Crystal record: WSnSe4 (Pmn21)

WSnSe4 was built from WSnS4 (Pmn21; itself made from WTe2 by substitution) by replacing S by Se.

Method
Structure relaxed by rev-vdW-DF2 in the program VASP. Also run on that structure: r2SCAN+rVV10 (VASP).

Computing times, on virtual CPUs of a shared server
Method | k-points | One run
rev-vdW-DF2 (VASP) | 10×5×3 | 2.4 min on 8 CPUs
r2SCAN+rVV10 (VASP) | 10×5×3 | 5.9 min on 6 CPUs
One run is the wall time to compute the 12-atom cell from scratch, at fixed geometry with those k-points, plus any analysis of its bands, orbitals and charges, which differs between methods.

A machine-learned potential finds that this structure, once disturbed, distorts and gains at least 35 meV per atom. The density of states is a broadened average over interpolated bands, and can be 20% or more from the value at the Fermi level itself.

Structure
The crystal is orthorhombic (Pmn21). Its primitive cell in extended XYZ format, in Å:
12
Lattice="3.588 0 0 0 6.9208 0 0 0 11.8694" pbc="T T T"
Se 1.794 5.235 10.492
Se 0 1.686 4.558
Se 1.794 5.653 4.454
Se 0 1.268 10.389
Se 0 6.449 7.547
Se 1.794 0.472 1.612
Se 0 4.234 1.636
Se 1.794 2.687 7.571
Sn 1.794 2.774 11.76
Sn 0 4.147 5.825
W 1.794 0.719 6.191
W 0 6.202 0.257

Properties
Formation energy (eV/atom): rev-vdW-DF2 gives −0.281
Volume per atom (Å³): rev-vdW-DF2 gives 24.56
Density of states within 0.4 eV of E_F (states/eV per atom): rev-vdW-DF2 gives 0.41, r2SCAN+rVV10 gives 0.36

It has no band gap in rev-vdW-DF2, and the states at the Fermi level are mainly W d and Se p.